Crystal record: In2Ag12AlGa (I4/mmm)

This crystal was built from MgAg6Al (P4/mmm) by replacing Mg by In, then replacing 50% of the Al by Ga in an ordered pattern.

Method
r2SCAN: meta-GGA DFT (VASP), gave the structure
PBEsol: plane-wave DFT (GPAW), relaxed for itself
PET-MAD-S 1.6: machine-learned potential, relaxed for itself

Computing times, on virtual CPUs of a shared Intel Xeon server
Method | k-points | One run
r2SCAN (VASP) | 5×5×5 | not given
PBEsol (GPAW) | 5×5×5 | 2.3 min on 6 CPUs
TPSS (VASP) | 5×5×5 | not given
MS-PBEl (VASP) | 5×5×5 | not given
PET-MAD-S 1.6 | n/a | under 1 s on 1 CPU
One run is the wall time to compute the 16-atom cell from scratch, at fixed geometry with those k-points, plus any analysis of its bands, orbitals and charges, which differs between methods.

Optical values are for the mean permittivity over polarisations, from direct transitions, broadened by 0.1 eV or more, and lack excitons, local fields and phonons. They have a k-mesh of their own (8×8×8), which can leave them a few per cent off. Free electrons have Gaussian fillings of 0.2 eV here, and an assumed damping of 0.1 eV. In tests on known metals, the reflectance of orange or red light was typically 5 points off, but up to 30 in coloured ones such as copper and gold. A good reflector's index mostly follows from the damping, and can be several times off. In tests on known crystals, the index and extinction at 193 nm were typically 0.1 off, and at times 0.6.

Structure
The crystal is tetragonal (I4/mmm). Its primitive cell in POSCAR format:
In2Ag12AlGa
1.0
5.8777 0 4.08
0 5.8777 4.08
0 -5.8777 4.08
In Ga Al Ag
2 1 1 12
Direct
0 0 0
0 0.5 0.5
0.5 0 0.5
0.5 0.5 0
0.9948 0.2526 0.7526
0.0052 0.7474 0.2474
0.5 0.7474 0.7526
0.5 0.2526 0.2474
0.2567 0.2496 0.9929
0.2567 0.7504 0.4937
0.7433 0.2496 0.5063
0.7433 0.7504 0.0071
0.7433 0.0063 0.7496
0.7433 0.5071 0.2504
0.2567 0.4929 0.7496
0.2567 0.9937 0.2504

Properties
Property | r2SCAN | PBEsol | PET-MAD-S 1.6
Formation energy (eV/atom) | −0.018 | −0.062 | −0.009
Volume per atom (Å³) | 17.62 | 17.01 | 17.69
Reflectance at 589 nm (%) | 84.1 | 82.1 | n/a
Refractive index at 589 nm | 0.86 | 0.95 | n/a
Extinction coefficient at 193 nm | 1.46 | 1.57 | n/a
Bulk modulus (GPa) | n/a | n/a | 78

It has no band gap in r2SCAN.

Stability
At 0 K, PET-MAD-S 1.6 finds no imaginary vibration at the zone centre.